Crystal record: NdHoNi2O6 (P4/mmm)

The starting structure is that of LaCeAl2O6 (P4/mmm), with La replaced by Ho, Al replaced by Ni, and Ce replaced by Nd.

Method
VASP relaxed the atoms and the lattice in PBE+U, with PBE PAW potentials (O, Ni_pv, Nd_3, Ho_3), a 520 eV cutoff, Gaussian smearing of 0.05 eV, U = 6.2 eV on Ni d and 6×6×3 k-points along the computed cell's own vectors. r2SCAN was run once at that geometry, with no U, from the same starting spins. The spins are collinear and spin–orbit coupling is left out, so no moment has an orbital part. An atom's moment is the part within a sphere round it, so the atoms' moments needn't add up to the cell's. In a test, such moments on V to Ni lay typically 0.2 to 0.4 μB from measured ordered moments. In a test, a search of spin orders like the one below ended with antiparallel spins for three in four known antiferromagnets, and with parallel ones for seven in eight ferromagnets.

Computing times, on virtual CPUs of a shared Intel Xeon server
Method | k-points | Work | Runs | Total CPU time
PBE+U (VASP) | 6×6×3 | 1 cell of 10 atoms, relaxed | 14 | 3.5 h
r2SCAN (VASP) | 6×6×3 | 1 cell of 10 atoms, fixed geometry | 1 | 9.6 min
A total includes any relaxation, mostly from another method's geometry, and further runs for band edges, spin states, other properties or references, whose cells and meshes can differ.

A machine-learned potential finds that the relaxed structure, once disturbed, distorts and gains about 155 meV per atom or more. The 4f electrons of Nd are frozen in the core, as in Nd³⁺, so no computed moment includes theirs. By Hund's rules the free ion has 3.27 μB, from spin and orbit together, and a crystal's field can lower that. The 4f electrons of Ho are frozen in the core, as in Ho³⁺, so no computed moment includes theirs. By Hund's rules the free ion has 10 μB, from spin and orbit together, and a crystal's field can lower that. In a metal, r2SCAN tends to overstate moments. The PBE+U formation energy is against the pure elements, each relaxed by the same method but with no U on Ni. It includes the fitted corrections of Wang et al. (2021) that the Materials Project uses: −0.687 eV for each O and −2.541 eV for each Ni. In a test on known compounds, such values lay typically 0.05 eV per atom from measured enthalpies, and over 0.18 in one case of ten. It doesn't show whether the crystal is stable against other compounds.

Results
Net spin moment of the 10-atom cell, without the 4f electrons of Nd and Ho: PBE+U gives 2.00 μB, r2SCAN gives 2.00 μB
Formation energy: PBE+U gives −2.321 eV/atom
Volume: PBE+U gives 10.85 Å³ per atom

In PBE+U the state given has parallel spins, and no gap or one of under 0.1 eV. Its spins started with sizes of 3 μB on Ni. The crystal was first relaxed from a start with parallel spins, and two other patterns of signs were then tried at that geometry. The first state is the one given. The nearest other had antiparallel spins that cancel, and lay 50 meV per atom of Ni above it. An order that wasn't tried may lie lower. The relaxation kept the symmetry of the atoms and their starting spins. Any distortions of under 0.02 Å were then averaged out.

Structure
The crystal is tetragonal, P4/mmm (No. 123), with a = 3.785 Å, c = 7.570 Å. These and the sites are of the conventional cell, and the computed one has 10 atoms.

Element | Site | Position | Spin moment in PBE+U, without the 4f electrons of Nd and Ho (μB) | Spin moment in r2SCAN, without the 4f electrons of Nd and Ho (μB)
O | 1a | 0, 0, 0 | −0.07 | 0.01
O | 1b | 0, 0, 1/2 | −0.12 | −0.02
O | 4i | 0, 1/2, 0.2579 | −0.10 | −0.01
Ni | 2g | 0, 0, 0.2523 | 1.32 | 1.02
Nd | 1c | 1/2, 1/2, 0 | 0.00 | 0.00
Ho | 1d | 1/2, 1/2, 1/2 | 0.01 | 0.00